Crystal record: TlPtF3 (Pm-3m)

This crystal was built from TlPdF3 (Pm-3m) by replacing Pd by Pt.

The geometry is from r2SCAN (our DFT code, 500 eV cutoff) under symmetry constraints. Values from the hybrid HSE06 (our DFT code) and PBEsol (our DFT code) follow a separate relaxation.

Computing times, on virtual CPUs of a shared Intel Xeon server
Method | k-points | One run
r2SCAN (our DFT code) | 8×8×8 | 28 s on 1 CPU
r2SCAN (VASP) | 8×8×8 | not given
PBEsol (our DFT code) | 8×8×8 | 17 s on 1 CPU
TM (VASP) | 8×8×8 | not given
r2SCAN+rVV10 (our DFT code) | 8×8×8 | 16 s on 1 CPU
sX-LDA (VASP) | 5×5×5 | not given
HSE06 (our DFT code) | 8×8×8 | 42 s on 4 CPUs
One run is the wall time to compute the 5-atom cell from scratch, at fixed geometry with those k-points, plus any analysis of its bands, orbitals and charges, which differs between methods.

A machine-learned potential finds that this structure, once disturbed, distorts and gains at least 78 meV per atom. r2SCAN: This metal's shear constants change too much with the k-mesh or smearing to give. HSE06 tends to make a metal's bands too wide and its moments too large, so a GGA is often nearer to measurement. The density of states is a broadened average over interpolated bands, and can be 20% or more from the value at the Fermi level itself.

data_TlPtF3
_symmetry_space_group_name_H-M 'Pm-3m'
_symmetry_Int_Tables_number 221
_cell_length_a 4.336
_cell_length_b 4.336
_cell_length_c 4.336
_cell_angle_alpha 90
_cell_angle_beta 90
_cell_angle_gamma 90
loop_
_atom_site_label
_atom_site_fract_x
_atom_site_fract_y
_atom_site_fract_z
F1 0 0.5 0.5
Pt1 0.5 0.5 0.5
Tl1 0 0 0

Formation energy (eV/atom): r2SCAN gives −1.313, HSE06 gives −1.131, PBEsol gives −1.096
Volume per atom (Å³): r2SCAN gives 16.31, HSE06 gives 16.52, PBEsol gives 16.07
Bulk modulus (GPa): r2SCAN gives 87, PBEsol gives 87
Density of states at E_F (states/eV per atom): r2SCAN gives 0.26, HSE06 gives 0.23, PBEsol gives 0.25

It has no band gap in r2SCAN, and the states at the Fermi level are mainly Pt d. It has none in HSE06 either. BLYP in the program VASP disagrees on the volume per atom, giving 17.87 Å³. The hybrid HSE06 in the program VASP has no result, as it failed a test of convergence.

At 0 K, PBEsol finds no imaginary vibration at the zone centre, though the machine-learned potential MACE-MPA-0 finds it unstable, with imaginary vibration in a supercell of 40 atoms (down to 314i cm⁻¹).